Relaxed structures: LiRuO2

In LiRuO2, a fraction x of the Li atoms was replaced by Na. Every composition used one cell of 16 atoms with 4 of these sites, and the atoms and the lattice relaxed.

LiRuO2 (Pnnm), relaxed in r2SCAN (VASP):
{"group": "Pnnm", "cell": {"a": 4.977, "b": 5.089, "c": 2.748}, "sites": [["Li", "2a", 0, 0, 0], ["O", "4g", 0.17, 0.7518, 0.5], ["Ru", "2c", 0, 0.5, 0]]}

LiRuO2 (Pnnm), relaxed in PBEsol (VASP):
{"group": "Pnnm", "cell": {"a": 4.923, "b": 5.083, "c": 2.734}, "sites": [["Li", "2a", 0, 0, 0], ["O", "4g", 0.1704, 0.7521, 0.5], ["Ru", "2c", 0, 0.5, 0]]}

NaLi3Ru4O8 (C2/m), relaxed in PBEsol (VASP):
{"group": "C2/m", "cell": {"a": 9.954, "b": 5.513, "c": 7.158, "beta": 133.86}, "sites": [["Li", "2b", 0, 0.5, 0], ["Li", "4h", 0, 0.2513, 0.5], ["Na", "2a", 0, 0, 0], ["O", "4i", 0.1998, 0.5, 0.7398], ["O", "4i", 0.2183, 0, 0.7573], ["O", "8j", 0.0402, 0.2536, 0.2644], ["Ru", "4e", 0.25, 0.25, 0], ["Ru", "4i", 0.247, 0.5, 0.4971]]}

NaLiRu2O4 (Fdd2), relaxed in r2SCAN (VASP):
{"group": "Fdd2", "cell": {"a": 10.185, "b": 10.499, "c": 5.573}, "sites": [["Li", "8a", 0, 0, 0.4725], ["Na", "8a", 0, 0, 0.9791], ["O", "16b", 0.0825, 0.1248, 0.2591], ["O", "16b", 0.0997, 0.1411, 0.7574], ["Ru", "16b", 0.0025, 0.2477, 0.5077]]}

NaLiRu2O4 (Fdd2), relaxed in PBEsol (VASP):
{"group": "Fdd2", "cell": {"a": 10.111, "b": 10.478, "c": 5.541}, "sites": [["Li", "8a", 0, 0, 0.4756], ["Na", "8a", 0, 0, 0.979], ["O", "16b", 0.0826, 0.1245, 0.2589], ["O", "16b", 0.0996, 0.1407, 0.7567], ["Ru", "16b", 0.0026, 0.2478, 0.5071]]}

Na3LiRu4O8 (C2/m), relaxed in PBEsol (VASP):
{"group": "C2/m", "cell": {"a": 10.211, "b": 5.564, "c": 7.342, "beta": 133.66}, "sites": [["Li", "2c", 0, 0, 0.5], ["Na", "2d", 0, 0.5, 0.5], ["Na", "4g", 0, 0.2378, 0], ["O", "4i", 0.0435, 0, 0.2828], ["O", "4i", 0.0462, 0.5, 0.2599], ["O", "8j", 0.2124, 0.2451, 0.7555], ["Ru", "4f", 0.25, 0.25, 0.5], ["Ru", "4i", 0.2481, 0.5, 0.0028]]}

NaRuO2 (Pnnm), relaxed in r2SCAN (VASP):
{"group": "Pnnm", "cell": {"a": 5.218, "b": 5.398, "c": 2.809}, "sites": [["Na", "2a", 0, 0, 0], ["O", "4g", 0.1716, 0.734, 0.5], ["Ru", "2c", 0, 0.5, 0]]}

NaRuO2 (Pnnm), relaxed in PBEsol (VASP):
{"group": "Pnnm", "cell": {"a": 5.196, "b": 5.401, "c": 2.793}, "sites": [["Na", "2a", 0, 0, 0], ["O", "4g", 0.1709, 0.7332, 0.5], ["Ru", "2c", 0, 0.5, 0]]}
